Orthorhombic Ba2MnIr4Ge4 from first principles

The starting structure is that of Ba2MgIr4Ge4 (Cmcm), with Mg replaced by Mn.

Method
VASP relaxed the atoms and the lattice in PBE, with PBE PAW potentials (Mn_pv, Ge_d, Ba_sv_GW, Ir), a 520 eV cutoff, Gaussian smearing of 0.1 eV and 5×5×2 k-points along the computed cell's own vectors. The spins are collinear and spin–orbit coupling is left out, so no moment has an orbital part. An atom's moment is the part within a sphere round it, so the atoms' moments needn't add up to the cell's. In a test, such moments on V to Ni lay typically 0.2 to 0.4 μB from measured ordered moments. In a test, a search of spin orders like the one below ended with antiparallel spins for three in four known antiferromagnets, and with parallel ones for seven in eight ferromagnets.

Computing times, on virtual CPUs of a shared Intel Xeon server
Method | k-points | Work | Runs | Total CPU time
PBE (VASP) | 5×5×2 | 1 cell of 22 atoms, relaxed | 5 | 10 h
A total includes any relaxation, mostly from another method's geometry, and further runs for band edges, spin states, other properties or references, whose cells and meshes can differ.

The PBE formation energy is against the pure elements, each relaxed by the same method, and has no fitted corrections. In a test on known compounds, such values lay typically 0.05 eV per atom from measured enthalpies, and over 0.18 in one case of ten. It doesn't show whether the crystal is stable against other compounds.

Results
Net spin moment of the 22-atom cell: PBE gives 0.00 μB
Formation energy: PBE gives −0.488 eV/atom
Volume: PBE gives 21.03 Å³ per atom

In PBE the state given has antiparallel spins that cancel, and no gap or one of under 0.1 eV. Its spins started with sizes of 4 μB on Mn. The crystal was first relaxed from a start with parallel spins, and one other pattern of signs was then tried at that geometry. That lay 3 meV per atom of Mn below the first state, so it was relaxed in its turn and is the one given. The first had parallel spins, with a net moment of 9.00 μB for this cell. So small a difference leaves the true order open. The relaxation kept the symmetry of the atoms and their starting spins. Any distortions of under 0.02 Å were then averaged out.

Structure
The crystal is orthorhombic (Cmcm). Its 22-atom cell in fractional coordinates:
a, b, c = 6.661, 6.661, 11.613 Å; α, β, γ = 90°, 90°, 63.9°
Mn 0.9827 0.0173 0.25
Mn 0.0173 0.9827 0.75
Ge 0.1018 0.5282 0.25
Ge 0.5282 0.1018 0.75
Ge 0.8982 0.4718 0.75
Ge 0.4718 0.8982 0.25
Ge 0.675 0.325 0.4216
Ge 0.325 0.675 0.5784
Ge 0.675 0.325 0.0784
Ge 0.325 0.675 0.9216
Ba 0.2035 0.2035 0.5
Ba 0.2035 0.2035 0
Ba 0.7965 0.7965 0.5
Ba 0.7965 0.7965 0
Ir 0.7579 0.495 0.25
Ir 0.495 0.7579 0.75
Ir 0.2421 0.505 0.75
Ir 0.505 0.2421 0.25
Ir 0.3171 0.6829 0.3702
Ir 0.6829 0.3171 0.6298
Ir 0.3171 0.6829 0.1298
Ir 0.6829 0.3171 0.8702

Spin moments in μB, in the same order of atoms:
PBE: 4.03 −4.03 0.00 0.00 0.00 0.00 0.00 0.00 0.00 0.00 0.00 0.00 0.00 0.00 0.06 −0.06 −0.06 0.06 0.05 −0.05 0.05 −0.05